Relaxed structures: TiNb2TaO8

In TiNb2TaO8, a fraction x of the Nb atoms was replaced by V. Every composition used one cell of 12 atoms with 2 of these sites, and the atoms and the lattice relaxed.

TiNbVTaO8 (Pm), spin-polarized, relaxed in r2SCAN (VASP):
{"group": "Pm", "cell": {"a": 4.69, "b": 3.043, "c": 9.478, "beta": 90.64}, "sites": [["Nb", "1a", 0.018, 0, 0.9827], ["O", "1a", 0.2928, 0, 0.8442], ["O", "1a", 0.3041, 0, 0.3463], ["O", "1a", 0.6925, 0, 0.1559], ["O", "1a", 0.7072, 0, 0.6492], ["O", "1b", 0.1934, 0.5, 0.5917], ["O", "1b", 0.1983, 0.5, 0.1024], ["O", "1b", 0.7862, 0.5, 0.9053], ["O", "1b", 0.801, 0.5, 0.402], ["Ta", "1b", 0.5079, 0.5, 0.2588], ["Ti", "1a", 0.9931, 0, 0.5203], ["V", "1b", 0.5054, 0.5, 0.7414]]}

TiNbVTaO8 (Pm), spin-polarized, relaxed in PBEsol (VASP):
{"group": "Pm", "cell": {"a": 4.692, "b": 2.981, "c": 9.463, "beta": 90.4}, "sites": [["Nb", "1a", 0.0142, 0, 0.9843], ["O", "1a", 0.2942, 0, 0.8432], ["O", "1a", 0.301, 0, 0.3499], ["O", "1a", 0.6997, 0, 0.6502], ["O", "1a", 0.7018, 0, 0.1537], ["O", "1b", 0.1939, 0.5, 0.5958], ["O", "1b", 0.2059, 0.5, 0.1023], ["O", "1b", 0.7823, 0.5, 0.8985], ["O", "1b", 0.8031, 0.5, 0.4034], ["Ta", "1b", 0.5087, 0.5, 0.2585], ["Ti", "1a", 0.9931, 0, 0.5184], ["V", "1b", 0.5021, 0.5, 0.7418]]}

TiV2TaO8 (Pm), spin-polarized, relaxed in r2SCAN (VASP):
{"group": "Pm", "cell": {"a": 4.627, "b": 2.973, "c": 9.284, "beta": 90.8}, "sites": [["O", "1a", 0.3001, 0, 0.8479], ["O", "1a", 0.3041, 0, 0.3468], ["O", "1a", 0.6956, 0, 0.6532], ["O", "1a", 0.7041, 0, 0.1503], ["O", "1b", 0.1941, 0.5, 0.5984], ["O", "1b", 0.2015, 0.5, 0.0948], ["O", "1b", 0.8, 0.5, 0.8987], ["O", "1b", 0.8043, 0.5, 0.403], ["Ta", "1b", 0.4992, 0.5, 0.247], ["Ti", "1a", 0.9861, 0, 0.5184], ["V", "1a", 0.0093, 0, 0.9845], ["V", "1b", 0.5015, 0.5, 0.7569]]}

TiV2TaO8 (Pm), spin-polarized, relaxed in PBEsol (VASP):
{"group": "Pm", "cell": {"a": 4.611, "b": 2.954, "c": 9.263, "beta": 90.87}, "sites": [["O", "1a", 0.2999, 0, 0.8472], ["O", "1a", 0.3021, 0, 0.3467], ["O", "1a", 0.6953, 0, 0.6544], ["O", "1a", 0.7054, 0, 0.1489], ["O", "1b", 0.1962, 0.5, 0.5994], ["O", "1b", 0.1997, 0.5, 0.0937], ["O", "1b", 0.8003, 0.5, 0.8991], ["O", "1b", 0.8039, 0.5, 0.4036], ["Ta", "1b", 0.4999, 0.5, 0.247], ["Ti", "1a", 0.9865, 0, 0.5189], ["V", "1a", 0.0096, 0, 0.9839], ["V", "1b", 0.5012, 0.5, 0.7572]]}
